Relaxed structures: Y2Si2O7

In Y2Si2O7, every Y atom was replaced by Sc, La or Lu. Each began in the structure of Y2Si2O7, and the atoms and the lattice relaxed within its symmetry.

Y2Si2O7 (P21/m), relaxed in r2SCAN+D3(BJ):
{"group": "P2_1/m", "cell": {"a": 5.018, "b": 8.053, "c": 7.319, "beta": 108.91}, "sites": [["O", "2e", 0.0752, 0.25, 0.8153], ["O", "2e", 0.4285, 0.75, 0.6883], ["O", "2e", 0.4878, 0.75, 0.3356], ["O", "4f", 0.17, 0.0799, 0.4061], ["O", "4f", 0.281, 0.5843, 0.0331], ["Si", "2e", 0.2107, 0.75, 0.1317], ["Si", "2e", 0.3469, 0.25, 0.4262], ["Y", "4f", 0.2722, 0.0081, 0.7477]]}

Sc2Si2O7 (P21/m), relaxed in r2SCAN:
{"group": "P2_1/m", "cell": {"a": 4.916, "b": 7.575, "c": 7.05, "beta": 110.11}, "sites": [["O", "2e", 0.1602, 0.25, 0.6647], ["O", "2e", 0.2674, 0.75, 0.6974], ["O", "2e", 0.2702, 0.75, 0.182], ["O", "4f", 0.243, 0.0704, 0.3969], ["O", "4f", 0.2533, 0.0754, 0.9747], ["Sc", "4f", 0.4803, 0.0098, 0.7513], ["Si", "2e", 0.0754, 0.25, 0.8736], ["Si", "2e", 0.0786, 0.25, 0.4157]]}

Sc2Si2O7 (P21/m), relaxed in PBEsol:
{"group": "P2_1/m", "cell": {"a": 4.911, "b": 7.549, "c": 7.028, "beta": 110.01}, "sites": [["O", "2e", 0.163, 0.25, 0.6655], ["O", "2e", 0.2697, 0.75, 0.6983], ["O", "2e", 0.2728, 0.75, 0.1819], ["O", "4f", 0.2437, 0.0686, 0.3966], ["O", "4f", 0.2542, 0.0739, 0.9759], ["Sc", "4f", 0.4779, 0.0108, 0.7507], ["Si", "2e", 0.0746, 0.25, 0.8753], ["Si", "2e", 0.0782, 0.25, 0.4142]]}

Sc2Si2O7 (P21/m), relaxed in r2SCAN+D3(BJ):
{"group": "P2_1/m", "cell": {"a": 4.898, "b": 7.55, "c": 7.018, "beta": 110.04}, "sites": [["O", "2e", 0.1583, 0.25, 0.6645], ["O", "2e", 0.2686, 0.75, 0.6986], ["O", "2e", 0.2724, 0.75, 0.1814], ["O", "4f", 0.2424, 0.0696, 0.3969], ["O", "4f", 0.2524, 0.0749, 0.9751], ["Sc", "4f", 0.4779, 0.0102, 0.7509], ["Si", "2e", 0.0739, 0.25, 0.8744], ["Si", "2e", 0.078, 0.25, 0.4151]]}

La2Si2O7 (P21/m), relaxed in PBEsol:
{"group": "P2_1/m", "cell": {"a": 5.121, "b": 8.596, "c": 7.595, "beta": 105.85}, "sites": [["La", "4f", 0.2594, 0.0043, 0.7481], ["O", "2e", 0.0537, 0.25, 0.8055], ["O", "2e", 0.4166, 0.75, 0.6765], ["O", "2e", 0.4916, 0.75, 0.3363], ["O", "4f", 0.1835, 0.0893, 0.413], ["O", "4f", 0.2934, 0.5923, 0.0443], ["Si", "2e", 0.232, 0.75, 0.1435], ["Si", "2e", 0.3574, 0.25, 0.4366]]}

La2Si2O7 (P21/m), relaxed in r2SCAN+D3(BJ):
{"group": "P2_1/m", "cell": {"a": 5.096, "b": 8.656, "c": 7.585, "beta": 105.45}, "sites": [["La", "4f", 0.2581, 0.0034, 0.7486], ["O", "2e", 0.0544, 0.25, 0.8046], ["O", "2e", 0.413, 0.75, 0.6759], ["O", "2e", 0.4875, 0.75, 0.3377], ["O", "4f", 0.1882, 0.0909, 0.4125], ["O", "4f", 0.2916, 0.594, 0.0461], ["Si", "2e", 0.2322, 0.75, 0.1454], ["Si", "2e", 0.3609, 0.25, 0.4375]]}

Lu2Si2O7 (P21/m), relaxed in r2SCAN+D3(BJ):
{"group": "P2_1/m", "cell": {"a": 4.987, "b": 7.878, "c": 7.232, "beta": 109.64}, "sites": [["Lu", "4f", 0.274, 0.0091, 0.748], ["O", "2e", 0.0809, 0.25, 0.8168], ["O", "2e", 0.4308, 0.75, 0.6922], ["O", "2e", 0.4885, 0.75, 0.3355], ["O", "4f", 0.1651, 0.0764, 0.4036], ["O", "4f", 0.2787, 0.5812, 0.0301], ["Si", "2e", 0.2056, 0.75, 0.1289], ["Si", "2e", 0.3434, 0.25, 0.4226]]}

Sc2Si2O7 (P21/m), held on the lattice of Y2Si2O7, relaxed in r2SCAN:
{"group": "P2_1/m", "cell": {"a": 5.038, "b": 8.075, "c": 7.342, "beta": 108.82}, "sites": [["O", "2e", 0.0611, 0.25, 0.8128], ["O", "2e", 0.4311, 0.75, 0.6977], ["O", "2e", 0.482, 0.25, 0.6494], ["O", "4f", 0.1361, 0.0835, 0.3723], ["O", "4f", 0.3067, 0.5855, 0.0424], ["Sc", "4f", 0.251, 0.5008, 0.7716], ["Si", "2e", 0.2395, 0.75, 0.1504], ["Si", "2e", 0.329, 0.25, 0.4079]]}

Sc2Si2O7 (P21/m), held on the lattice of Y2Si2O7, relaxed in PBEsol:
{"group": "P2_1/m", "cell": {"a": 5.032, "b": 8.035, "c": 7.328, "beta": 109.01}, "sites": [["O", "2e", 0.0641, 0.25, 0.8133], ["O", "2e", 0.4294, 0.75, 0.6986], ["O", "2e", 0.4788, 0.25, 0.65], ["O", "4f", 0.1342, 0.0819, 0.3703], ["O", "4f", 0.3066, 0.5841, 0.0414], ["Sc", "4f", 0.2527, 0.0003, 0.7717], ["Si", "2e", 0.2377, 0.75, 0.1495], ["Si", "2e", 0.3279, 0.25, 0.4059]]}

Sc2Si2O7 (P21/m), held on the lattice of Y2Si2O7, relaxed in r2SCAN+D3(BJ):
{"group": "P2_1/m", "cell": {"a": 5.018, "b": 8.053, "c": 7.319, "beta": 108.91}, "sites": [["O", "2e", 0.0636, 0.25, 0.8133], ["O", "2e", 0.4304, 0.75, 0.6961], ["O", "2e", 0.484, 0.25, 0.6528], ["O", "4f", 0.1385, 0.0825, 0.3772], ["O", "4f", 0.3029, 0.5848, 0.0391], ["Sc", "4f", 0.2521, 0.0007, 0.7682], ["Si", "2e", 0.2355, 0.75, 0.1464], ["Si", "2e", 0.3304, 0.25, 0.4106]]}
